PbSn4SiN8 (Pm)

This crystal was derived from GeSi5N8 (Pm; itself made from Si3N4 by substitution) by replacing 80% of the Si by Sn in an ordered pattern, then replacing Ge by Pb.

Method
We optimised the atoms and lattice with plane-wave PBEsol in our DFT code, keeping the symmetry. We then ran the hybrid HSE06 (our DFT code) on the result. For comparison we relaxed it with the machine-learned potential SevenNet-l3i5.

Computing times, on virtual CPUs of a shared Intel Xeon (Granite Rapids) server
Method | k-points | One run
PBEsol (our DFT code) | 3×7×3 | 98 s on 1 CPU
r2SCAN (our DFT code) | 3×7×3 | 55 s on 1 CPU
HSE06 (our DFT code) | 2×4×2 | 4.2 min on 2 CPUs
SevenNet-l3i5 | n/a | under 1 s on 1 CPU
One run is the wall time to compute the 14-atom cell from scratch, at fixed geometry with those k-points, plus any analysis of its bands, orbitals and charges, which differs between methods.

Spin-orbit coupling is left out of the properties listed below, though the crystal holds Pb.

Structure
The crystal is monoclinic (Pm). Its primitive cell in extended XYZ format, in Å:
14
Lattice="-4.1412 0 7.3148 0 3.3539 0 -4.4601 0 -7.5007" pbc="T T T"
N -4.559 0 -2.73
N -4.121 1.677 2.254
N -3.299 0 5.537
N -5.615 1.677 -0.067
N -1.775 1.677 -2.956
N -3.2 0 -5.214
N -5.539 1.677 -4.891
N -2.388 0 -0.108
Sn -5.867 0 -1.157
Sn -6.166 1.677 1.974
Sn -2.607 0 -2.138
Sn -2.508 1.677 1.034
Si -4.755 0 -4.448
Pb -3.668 1.677 4.294

Properties
Property | Method and value
Band gap (eV) | PBEsol gives 0.13, HSE06 gives 1.26
Formation energy (eV/atom) | PBEsol gives 0.197, SevenNet-l3i5 gives 0.257
Volume per atom (Å³) | PBEsol gives 15.26, SevenNet-l3i5 gives 15.88
Highest TO phonon at Γ (cm⁻¹) | PBEsol gives 887, SevenNet-l3i5 gives 857

The PBEsol gap is so narrow that the bands may be crossed or inverted. In VASP, PBEsol gives a formation energy of 0.157 eV/atom. LDA in the program VASP disagrees on the formation energy, giving −0.002 eV/atom.

Stability
At 0 K, PBEsol finds it unstable, with imaginary vibration at the zone centre (down to 135i cm⁻¹). In PBEsol it is unstable against its elements.